Relaxed structures: MgHgTe2

One point defect at a time was put into MgHgTe2: Mg vacancy; Te vacancy (next to 1 Hg and 3 Mg); Hg interstitial. The perfect cell has 28 atoms. Its lattice was held, and the atoms relaxed.

A neutral Mg vacancy in MgHgTe2 (R3m), 28-atom cell, relaxed in r2SCAN (VASP):
{"group": "R3", "cell": {"a": 12.234, "c": 22.431}, "sites": [["Hg", "3a", 0, 0, 0.2508], ["Hg", "9b", 0.0465, 0.8065, 0.9088], ["Hg", "9b", 0.1498, 0.4443, 0.2504], ["Mg", "9b", 0.0474, 0.8045, 0.4202], ["Mg", "9b", 0.1442, 0.4237, 0.7535], ["Te", "3a", 0, 0, 0.1237], ["Te", "3a", 0, 0, 0.6396], ["Te", "9b", 0.0444, 0.8204, 0.7857], ["Te", "9b", 0.0497, 0.8088, 0.2931], ["Te", "9b", 0.1426, 0.4288, 0.1234], ["Te", "9b", 0.1433, 0.4301, 0.6264]]}

A neutral Mg vacancy in MgHgTe2 (R3m), 28-atom cell, relaxed in PBEsol (VASP):
{"group": "R3", "cell": {"a": 12.163, "c": 22.279}, "sites": [["Hg", "3a", 0, 0, 0.7492], ["Hg", "9b", 0.0406, 0.2231, 0.4153], ["Hg", "9b", 0.141, 0.7133, 0.7583], ["Mg", "9b", 0.0563, 0.2452, 0.9131], ["Mg", "9b", 0.1367, 0.715, 0.2462], ["Te", "3a", 0, 0, 0.3585], ["Te", "3a", 0, 0, 0.8762], ["Te", "9b", 0.0469, 0.2371, 0.041], ["Te", "9b", 0.0478, 0.2382, 0.5424], ["Te", "9b", 0.1408, 0.7149, 0.3744], ["Te", "9b", 0.1603, 0.709, 0.8818]]}

A neutral Te vacancy (next to 1 Hg and 3 Mg) in MgHgTe2 (R3m), 28-atom cell, relaxed in r2SCAN (VASP):
{"group": "R3", "cell": {"a": 12.234, "c": 22.431}, "sites": [["Hg", "3a", 0, 0, 0.4489], ["Hg", "9b", 0.0333, 0.7805, 0.2122], ["Hg", "9b", 0.146, 0.4213, 0.5459], ["Mg", "3a", 0, 0, 0.0431], ["Mg", "9b", 0.0453, 0.8118, 0.6999], ["Mg", "9b", 0.1151, 0.392, 0.0355], ["Te", "3a", 0, 0, 0.9173], ["Te", "9b", 0.0393, 0.8023, 0.0801], ["Te", "9b", 0.0445, 0.8354, 0.5749], ["Te", "9b", 0.1417, 0.4354, 0.9147], ["Te", "9b", 0.1455, 0.4327, 0.414]]}

A neutral Te vacancy (next to 1 Hg and 3 Mg) in MgHgTe2 (R3m), 28-atom cell, relaxed in PBEsol (VASP):
{"group": "R3", "cell": {"a": 12.163, "c": 22.279}, "sites": [["Hg", "3a", 0, 0, 0.685], ["Hg", "9b", 0.0579, 0.2453, 0.2642], ["Hg", "9b", 0.1233, 0.709, 0.5988], ["Mg", "3a", 0, 0, 0.1003], ["Mg", "9b", 0.0532, 0.2624, 0.7714], ["Mg", "9b", 0.1467, 0.7133, 0.1109], ["Te", "3a", 0, 0, 0.2264], ["Te", "9b", 0.0438, 0.2331, 0.8948], ["Te", "9b", 0.0475, 0.2346, 0.395], ["Te", "9b", 0.1351, 0.7065, 0.7293], ["Te", "9b", 0.1702, 0.7103, 0.2369]]}

A neutral Hg interstitial in MgHgTe2 (R3m), 28-atom cell, relaxed in r2SCAN (VASP):
{"group": "R3", "cell": {"a": 12.234, "c": 22.431}, "sites": [["Hg", "3a", 0, 0, 0.5197], ["Hg", "3a", 0, 0, 0.6557], ["Hg", "9b", 0.0418, 0.8081, 0.1971], ["Hg", "9b", 0.1406, 0.4268, 0.5352], ["Mg", "3a", 0, 0, 0.0321], ["Mg", "9b", 0.0456, 0.8109, 0.7023], ["Mg", "9b", 0.1448, 0.4237, 0.0333], ["Te", "3a", 0, 0, 0.3967], ["Te", "3a", 0, 0, 0.908], ["Te", "9b", 0.043, 0.808, 0.0704], ["Te", "9b", 0.0447, 0.8055, 0.5736], ["Te", "9b", 0.1334, 0.4185, 0.4088], ["Te", "9b", 0.1418, 0.4315, 0.9091]]}

A neutral Hg interstitial in MgHgTe2 (R3m), 28-atom cell, relaxed in PBEsol (VASP):
{"group": "R3", "cell": {"a": 12.163, "c": 22.279}, "sites": [["Hg", "3a", 0, 0, 0.4726], ["Hg", "3a", 0, 0, 0.6083], ["Hg", "9b", 0.0475, 0.2397, 0.2598], ["Hg", "9b", 0.1418, 0.7098, 0.5966], ["Mg", "3a", 0, 0, 0.0961], ["Mg", "9b", 0.0541, 0.2434, 0.7617], ["Mg", "9b", 0.1429, 0.7125, 0.0926], ["Te", "3a", 0, 0, 0.2206], ["Te", "3a", 0, 0, 0.7315], ["Te", "9b", 0.0445, 0.2359, 0.8863], ["Te", "9b", 0.0478, 0.2465, 0.386], ["Te", "9b", 0.1401, 0.7117, 0.2216], ["Te", "9b", 0.1422, 0.7104, 0.7232]]}
